Relaxed structures: YFePd6

One point defect at a time was put into YFePd6: Fe vacancy; Y vacancy. The perfect cell has 32 atoms. Its lattice was held, and the atoms relaxed.

YFePd6 (P4/mmm), spin-polarized, relaxed in r2SCAN+rVV10:
{"group": "P4/mmm", "cell": {"a": 3.984, "c": 7.859}, "sites": [["Fe", "1b", 0, 0, 0.5], ["Pd", "1c", 0.5, 0.5, 0], ["Pd", "1d", 0.5, 0.5, 0.5], ["Pd", "4i", 0, 0.5, 0.2683], ["Y", "1a", 0, 0, 0]]}

A neutral Fe vacancy in YFePd6 (P4/mmm), 32-atom cell, spin-polarized, relaxed in r2SCAN:
{"group": "I4/mmm", "cell": {"a": 8.003, "c": 15.794}, "sites": [["Fe", "2b", 0, 0, 0.5], ["Fe", "4c", 0, 0.5, 0], ["Pd", "8f", 0.25, 0.25, 0.25], ["Pd", "8h", 0.245, 0.245, 0.5], ["Pd", "16n", 0, 0.2495, 0.3831], ["Pd", "16n", 0, 0.2504, 0.1143], ["Y", "4d", 0, 0.5, 0.25], ["Y", "4e", 0, 0, 0.2481]]}

A neutral Fe vacancy in YFePd6 (P4/mmm), 32-atom cell, spin-polarized, relaxed in PBEsol:
{"group": "I4/mmm", "cell": {"a": 7.919, "c": 15.693}, "sites": [["Fe", "2b", 0, 0, 0.5], ["Fe", "4c", 0, 0.5, 0], ["Pd", "8f", 0.25, 0.25, 0.25], ["Pd", "8h", 0.246, 0.246, 0.5], ["Pd", "16n", 0, 0.2497, 0.3832], ["Pd", "16n", 0, 0.2502, 0.1147], ["Y", "4d", 0, 0.5, 0.25], ["Y", "4e", 0, 0, 0.2483]]}

A neutral Fe vacancy in YFePd6 (P4/mmm), 32-atom cell, spin-polarized, relaxed in r2SCAN+rVV10:
{"group": "I4/mmm", "cell": {"a": 7.967, "c": 15.718}, "sites": [["Fe", "2b", 0, 0, 0.5], ["Fe", "4c", 0, 0.5, 0], ["Pd", "8f", 0.25, 0.25, 0.25], ["Pd", "8h", 0.2452, 0.2452, 0.5], ["Pd", "16n", 0, 0.2496, 0.383], ["Pd", "16n", 0, 0.2498, 0.1141], ["Y", "4d", 0, 0.5, 0.25], ["Y", "4e", 0, 0, 0.2481]]}

A neutral Y vacancy in YFePd6 (P4/mmm), 32-atom cell, spin-polarized, relaxed in r2SCAN:
{"group": "I4/mmm", "cell": {"a": 8.003, "c": 15.794}, "sites": [["Fe", "4d", 0, 0.5, 0.25], ["Fe", "4e", 0, 0, 0.2501], ["Pd", "8f", 0.25, 0.25, 0.25], ["Pd", "8h", 0.2369, 0.2369, 0], ["Pd", "16n", 0, 0.247, 0.134], ["Pd", "16n", 0, 0.25, 0.3665], ["Y", "2b", 0, 0, 0.5], ["Y", "4c", 0, 0.5, 0]]}

A neutral Y vacancy in YFePd6 (P4/mmm), 32-atom cell, spin-polarized, relaxed in PBEsol:
{"group": "I4/mmm", "cell": {"a": 7.919, "c": 15.693}, "sites": [["Fe", "4d", 0, 0.5, 0.25], ["Fe", "4e", 0, 0, 0.2501], ["Pd", "8f", 0.25, 0.25, 0.25], ["Pd", "8h", 0.2369, 0.2369, 0], ["Pd", "16n", 0, 0.2464, 0.1334], ["Pd", "16n", 0, 0.2503, 0.3668], ["Y", "2b", 0, 0, 0.5], ["Y", "4c", 0, 0.5, 0]]}

A neutral Y vacancy in YFePd6 (P4/mmm), 32-atom cell, spin-polarized, relaxed in r2SCAN+rVV10:
{"group": "I4/mmm", "cell": {"a": 7.967, "c": 15.718}, "sites": [["Fe", "4d", 0, 0.5, 0.25], ["Fe", "4e", 0, 0, 0.2503], ["Pd", "8f", 0.25, 0.25, 0.25], ["Pd", "8h", 0.2364, 0.2364, 0], ["Pd", "16n", 0, 0.2466, 0.1337], ["Pd", "16n", 0, 0.2501, 0.3667], ["Y", "2b", 0, 0, 0.5], ["Y", "4c", 0, 0.5, 0]]}
